Triclinic HfSnGeSiO8 from first principles

This crystal was built from Sn2GeSiO8 (C2/m; itself made from SiO2 by substitution) by replacing 50% of the Sn by Hf in an ordered pattern.

Structure relaxed by LDA in the program GPAW. Also run on that structure: the hybrid B3LYP (VASP). Relaxed separately: the machine-learned potential MACE-MPA-0.

Computing times, on virtual CPUs of a shared server
Method | k-points | One run
LDA (GPAW) | 5×5×6 | 3.3 min on 4 CPUs
r2SCAN (VASP) | 5×5×6 | not given
B3LYP (VASP) | 3×3×3 | not given
MACE-MPA-0 | n/a | under 1 s on 1 CPU
One run is the wall time to compute the 12-atom cell from scratch, at fixed geometry with those k-points, plus any analysis of its bands, orbitals and charges, which differs between methods.

{"space_group": "P-1 (No. 2)", "abc_angstrom": [4.546, 5.416, 5.422], "angles": [66.64, 89.24, 89.43], "sites": [["O", "2i", 0.2772, 0.3584, 0.3566], ["O", "2i", 0.1765, 0.3545, 0.8268], ["O", "2i", 0.7036, 0.1399, 0.1404], ["O", "2i", 0.1837, 0.8312, 0.3529], ["Si", "1g", 0, 0.5, 0.5], ["Ge", "1a", 0, 0, 0], ["Hf", "1e", 0.5, 0.5, 0], ["Sn", "1f", 0.5, 0, 0.5]]}

Hf has 6 O at 2.01 to 2.08 Å; Si has 6 O at 1.79 to 1.85 Å; Sn has 6 O at 2.01 to 2.05 Å.

Property | Method and value
Band gap (eV) | LDA gives 2.30, B3LYP gives 4.55
Formation energy (eV/atom) | LDA gives −2.629, MACE-MPA-0 gives −2.422
Volume per atom (Å³) | LDA gives 10.21, MACE-MPA-0 gives 10.65
Bulk modulus (GPa) | MACE-MPA-0 gives 211
Harmonic-mean electron mass (m_e) | LDA gives 0.371
Harmonic-mean hole mass (m_e) | LDA gives 1.49

In LDA the gap is direct; the valence edge is mainly O p.

At 0 K, MACE-MPA-0 finds no imaginary vibration in a supercell of 24 atoms. Its LDA energy of mixing from Sn2GeSiO8 and Hf2GeSiO8 in the C2/m structure is +12 meV/atom.